Relaxed structures: RuZn3

Films of RuZn3 with (100) faces were cut to different thicknesses. Each has the bulk's composition, and bare surfaces. The in-plane lattice was held at the bulk's, and all atoms relaxed.

RuZn3 (I4/mmm), relaxed in r2SCAN:
{"group": "I4/mmm", "cell": {"a": 3.744, "c": 15.341}, "sites": [["Ru", "4e", 0, 0, 0.1169], ["Zn", "4c", 0, 0.5, 0], ["Zn", "4d", 0, 0.5, 0.25], ["Zn", "4e", 0, 0, 0.3706]]}

The (100) surface of RuZn3 (I4/mmm), 3.7 Å film, relaxed in r2SCAN:
16
Lattice="15.3366 0 0 0 3.7446 0 0 0 14.8613" pbc="T T F"
Zn 0 0 5.332
Zn 2.273 1.872 5.564
Zn 13.063 1.872 5.564
Zn 4.385 0 6.786
Zn 10.951 0 6.786
Ru 1.754 0 7.029
Ru 13.583 0 7.029
Zn 7.668 0 7.316
Zn 0 1.872 7.545
Ru 5.914 1.872 7.832
Ru 9.422 1.872 7.832
Zn 3.283 1.872 8.075
Zn 12.054 1.872 8.075
Zn 5.395 0 9.298
Zn 9.942 0 9.298
Zn 7.668 1.872 9.529

The (100) surface of RuZn3 (I4/mmm), 3.7 Å film, relaxed in PBEsol:
16
Lattice="15.311 0 0 0 3.7231 0 0 0 14.8613" pbc="T T F"
Zn 0 0 5.427
Zn 2.257 1.862 5.624
Zn 13.054 1.862 5.624
Zn 4.358 0 6.724
Zn 10.953 0 6.724
Ru 1.768 0 7.109
Ru 13.543 0 7.109
Zn 7.655 0 7.256
Zn 0 1.862 7.605
Ru 5.888 1.862 7.753
Ru 9.423 1.862 7.753
Zn 3.298 1.862 8.137
Zn 12.013 1.862 8.137
Zn 5.399 0 9.237
Zn 9.912 0 9.237
Zn 7.655 1.862 9.435

The (100) surface of RuZn3 (I4/mmm), 5.6 Å film, relaxed in r2SCAN:
24
Lattice="15.3366 0 0 0 3.7446 0 0 0 16.7225" pbc="T T F"
Zn 7.668 0 6.154
Zn 0 0 6.503
Zn 4.033 0 6.47
Zn 11.303 0 6.47
Zn 2.083 1.872 6.599
Ru 5.862 1.872 6.594
Ru 9.475 1.872 6.594
Zn 13.253 1.872 6.599
Ru 1.8 0 8.361
Zn 5.851 0 8.361
Zn 9.486 0 8.361
Ru 13.536 0 8.361
Zn 0 1.872 8.361
Zn 3.922 1.872 8.361
Zn 7.668 1.872 8.361
Zn 11.414 1.872 8.361
Zn 2.083 1.872 10.123
Ru 5.862 1.872 10.129
Ru 9.475 1.872 10.129
Zn 13.253 1.872 10.123
Zn 0 0 10.22
Zn 4.033 0 10.253
Zn 11.303 0 10.253
Zn 7.668 0 10.569

The (100) surface of RuZn3 (I4/mmm), 5.6 Å film, relaxed in PBEsol:
24
Lattice="15.311 0 0 0 3.7231 0 0 0 16.7225" pbc="T T F"
Zn 7.655 0 6.169
Zn 0 0 6.508
Zn 4.027 0 6.467
Zn 11.284 0 6.467
Zn 2.076 1.862 6.596
Ru 5.85 1.862 6.593
Ru 9.461 1.862 6.593
Zn 13.235 1.862 6.596
Ru 1.809 0 8.361
Zn 5.841 0 8.361
Zn 9.47 0 8.361
Ru 13.502 0 8.361
Zn 0 1.862 8.361
Zn 3.921 1.862 8.361
Zn 7.655 1.862 8.361
Zn 11.39 1.862 8.361
Zn 2.076 1.862 10.126
Ru 5.85 1.862 10.129
Ru 9.461 1.862 10.129
Zn 13.235 1.862 10.126
Zn 0 0 10.214
Zn 4.027 0 10.256
Zn 11.284 0 10.256
Zn 7.655 0 10.554

The (100) surface of RuZn3 (I4/mmm), 7.4 Å film, relaxed in r2SCAN:
32
Lattice="15.3366 0 0 0 3.7446 0 0 0 18.5838" pbc="T T F"
Zn 7.668 0 6.292
Zn 0 0 6.412
Zn 4.118 0 6.483
Zn 11.219 0 6.483
Zn 2.268 1.872 6.536
Zn 13.068 1.872 6.536
Ru 5.896 1.872 6.715
Ru 9.44 1.872 6.715
Ru 1.789 0 8.214
Ru 13.548 0 8.214
Zn 0 1.872 8.172
Zn 3.915 1.872 8.409
Zn 11.421 1.872 8.409
Zn 5.783 0 8.489
Zn 9.553 0 8.489
Zn 7.668 1.872 8.469
Zn 0 0 10.115
Zn 1.885 1.872 10.095
Zn 13.451 1.872 10.095
Zn 3.753 0 10.175
Zn 11.583 0 10.175
Zn 7.668 0 10.411
Ru 5.88 1.872 10.369
Ru 9.457 1.872 10.369
Ru 1.772 0 11.868
Ru 13.565 0 11.868
Zn 5.4 0 12.048
Zn 9.936 0 12.048
Zn 3.55 1.872 12.1
Zn 11.786 1.872 12.1
Zn 7.668 1.872 12.172
Zn 0 1.872 12.292

The (100) surface of RuZn3 (I4/mmm), 7.4 Å film, relaxed in PBEsol:
32
Lattice="15.311 0 0 0 3.7231 0 0 0 18.5838" pbc="T T F"
Zn 7.655 0 6.305
Zn 0 0 6.425
Zn 4.088 0 6.487
Zn 11.223 0 6.487
Zn 2.203 1.862 6.538
Zn 13.107 1.862 6.538
Ru 5.877 1.862 6.714
Ru 9.434 1.862 6.714
Ru 1.797 0 8.245
Ru 13.514 0 8.245
Zn 0 1.862 8.197
Zn 3.891 1.862 8.399
Zn 11.42 1.862 8.399
Zn 5.769 0 8.475
Zn 9.542 0 8.475
Zn 7.655 1.862 8.459
Zn 0 0 10.125
Zn 1.886 1.862 10.108
Zn 13.425 1.862 10.108
Zn 3.765 0 10.185
Zn 11.546 0 10.185
Ru 5.858 1.862 10.339
Ru 9.453 1.862 10.339
Zn 7.655 0 10.386
Ru 1.779 0 11.869
Ru 13.532 0 11.869
Zn 5.452 0 12.046
Zn 9.859 0 12.046
Zn 3.568 1.862 12.097
Zn 11.743 1.862 12.097
Zn 7.655 1.862 12.159
Zn 0 1.862 12.279

The (100) surface of RuZn3 (I4/mmm), 9.3 Å film, relaxed in r2SCAN:
40
Lattice="15.3366 0 0 0 3.7446 0 0 0 20.445" pbc="T T F"
Zn 7.668 0 6.215
Zn 0 0 6.468
Zn 4.021 0 6.46
Zn 11.316 0 6.46
Zn 2.093 1.872 6.575
Ru 5.836 1.872 6.639
Ru 9.5 1.872 6.639
Zn 13.244 1.872 6.575
Ru 1.78 0 8.342
Ru 13.557 0 8.342
Zn 0 1.872 8.309
Zn 7.668 1.872 8.329
Zn 5.742 0 8.385
Zn 9.595 0 8.385
Zn 3.854 1.872 8.37
Zn 11.483 1.872 8.37
Zn 0 0 10.223
Zn 3.81 0 10.223
Zn 7.668 0 10.223
Zn 11.527 0 10.223
Zn 1.965 1.872 10.223
Ru 5.861 1.872 10.223
Ru 9.476 1.872 10.223
Zn 13.371 1.872 10.223
Ru 1.78 0 12.103
Zn 5.742 0 12.06
Zn 9.595 0 12.06
Ru 13.557 0 12.103
Zn 0 1.872 12.136
Zn 3.854 1.872 12.076
Zn 7.668 1.872 12.116
Zn 11.483 1.872 12.076
Ru 5.836 1.872 13.806
Ru 9.5 1.872 13.806
Zn 2.093 1.872 13.87
Zn 13.244 1.872 13.87
Zn 0 0 13.978
Zn 4.021 0 13.985
Zn 11.316 0 13.985
Zn 7.668 0 14.23

The (100) surface of RuZn3 (I4/mmm), 9.3 Å film, relaxed in PBEsol:
40
Lattice="15.311 0 0 0 3.7231 0 0 0 20.445" pbc="T T F"
Zn 7.655 0 6.238
Zn 0 0 6.481
Zn 4.016 0 6.457
Zn 11.295 0 6.457
Zn 2.084 1.862 6.58
Ru 5.826 1.862 6.645
Ru 9.485 1.862 6.645
Zn 13.227 1.862 6.58
Zn 0 1.862 8.326
Zn 7.655 1.862 8.338
Ru 1.784 0 8.353
Zn 5.736 0 8.388
Zn 9.575 0 8.388
Ru 13.527 0 8.353
Zn 3.851 1.862 8.37
Zn 11.46 1.862 8.37
Zn 0 0 10.223
Zn 3.81 0 10.223
Zn 7.655 0 10.223
Zn 11.501 0 10.223
Zn 1.967 1.862 10.223
Ru 5.843 1.862 10.223
Ru 9.468 1.862 10.223
Zn 13.344 1.862 10.223
Ru 1.784 0 12.092
Zn 5.736 0 12.057
Zn 9.575 0 12.057
Ru 13.527 0 12.092
Zn 0 1.862 12.119
Zn 3.851 1.862 12.075
Zn 7.655 1.862 12.107
Zn 11.46 1.862 12.075
Ru 5.826 1.862 13.8
Ru 9.485 1.862 13.8
Zn 2.084 1.862 13.865
Zn 13.227 1.862 13.865
Zn 0 0 13.964
Zn 4.016 0 13.989
Zn 11.295 0 13.989
Zn 7.655 0 14.207
